Zr3TiTa4Ge4 (Amm2)

Zr3TiTa4Ge4 was built from HfTaGe (I4/mmm) by replacing Hf by Nb, then replacing Nb by Ti, then replacing 75% of the Ti by Zr in an ordered pattern.

Method
The geometry is from r2SCAN (VASP, 500 eV cutoff) under symmetry constraints. Values from PBEsol (VASP), the machine-learned potential PET-OMat-S and SOGGA11 (VASP) follow a separate relaxation.

Computing times, on virtual CPUs of a shared Intel Xeon server
Method | k-points | One run
r2SCAN (VASP) | 7×7×7 | 3 min on 12 CPUs
PBEsol (VASP) | 7×7×7 | 2.7 min on 8 CPUs
SOGGA11 (VASP) | 7×7×7 | 3.1 min on 8 CPUs
PET-OMat-S | n/a | under 1 s on 1 CPU
One run is the wall time to compute the 12-atom cell from scratch, at fixed geometry with those k-points, plus any analysis of its bands, orbitals and charges, which differs between methods.

SOGGA11 is a GGA of the Minnesota family, which keeps the gradient expansion to second order and was otherwise fitted to molecules. The density of states is a broadened average over interpolated bands, and can be 20% or more from the value at the Fermi level itself.

Structure
Orthorhombic, Amm2 (No. 38), with a = 5.454 Å, b = 5.453 Å, c = 14.760 Å
Ge 2a (0, 0, 0.6359), 2b (1/2, 0, 0.1361), 2b (1/2, 0, 0.8623), 2a (0, 0, 0.3659)
Zr 2a (0, 0, 0.8232), 2b (1/2, 0, 0.3233), 2a (0, 0, 0.1769)
Ti 2b (1/2, 0, 0.6732)
Ta 8f (0.251, 0.250, 0.0008)

Properties
Property | r2SCAN | PBEsol | PET-OMat-S | SOGGA11
Formation energy (eV/atom) | −0.657 | −0.645 | −0.591 | −0.715
Volume per atom (Å³) | 18.29 | 17.87 | 18.43 | 18.93
Bulk modulus (GPa) | n/a | n/a | 148 | n/a
Density of states within 0.4 eV of E_F (states/eV per atom) | 0.49 | 0.53 | n/a | 0.57

It has no band gap in r2SCAN, and the states at the Fermi level are mainly Ta d and Zr d.

Stability
At 0 K, PET-OMat-S finds no imaginary vibration in a supercell of 48 atoms. Its r2SCAN energy of mixing from TiTaGe and ZrTaGe in the I4/mmm structure is +14 meV/atom.